Trigonal TiWCo3Al3 from first principles

This crystal was derived from TiNbCo3Al3 (R-3m; itself made from TiCo3 by substitution) by replacing Nb by W.

Method
The geometry is from r2SCAN (VASP, 450 eV cutoff) under symmetry constraints. Single-point runs followed with SCAN (VASP). Values from PBEsol (VASP) and the machine-learned potential MACE-MPA-0 follow a separate relaxation.

Computing times, on virtual CPUs of a shared Intel Xeon server
Method | k-points | One run
r2SCAN (VASP) | 9×9×9 | not given
r2SCAN (GPAW) | 9×9×9 | 4.9 min on 8 CPUs
PBEsol (VASP) | 9×9×9 | not given
SCAN (VASP) | 9×9×9 | not given
MACE-MPA-0 | n/a | under 1 s on 1 CPU
One run is the wall time to compute the 8-atom cell from scratch, at fixed geometry with those k-points, plus any analysis of its bands, orbitals and charges, which differs between methods.

r2SCAN tends to overstate a metal's moments. The density of states is a broadened average over interpolated bands, and can be 20% or more from the value at the Fermi level itself. Bulk TiWCo3Al3 was computed with parallel spins. At its relaxed geometry under PBEsol, one antiparallel start ends within 15 meV per magnetic atom, so the true order is left open. That test may not hold for r2SCAN, which finds much larger moments.

Structure
The crystal is trigonal, R-3m (No. 166, hexagonal axes), with a = 5.453 Å, c = 12.531 Å. Its sites are Al 9e (0, 1/2, 0); Ti 3a (0, 0, 0); Co 9d (0, 1/2, 1/2); W 3b (0, 0, 1/2).

Properties
Property | r2SCAN | PBEsol | MACE-MPA-0 | SCAN
Formation energy (eV/atom) | −0.169 | −0.201 | −0.181 | n/a
Spin moment per atom (μB) | 0.56 | 0.13 | n/a | 0.58
Volume per atom (Å³) | 13.45 | 12.86 | 13.17 | n/a
Bulk modulus (GPa) | n/a | n/a | 160 | n/a
Density of states at E_F (states/eV per atom) | 0.66 | 0.67 | n/a | 0.54

It has no band gap in r2SCAN, and the states at the Fermi level are mainly Co d.

Stability
At 0 K, MACE-MPA-0 finds it unstable, with imaginary vibration at the zone centre (down to 52i cm⁻¹).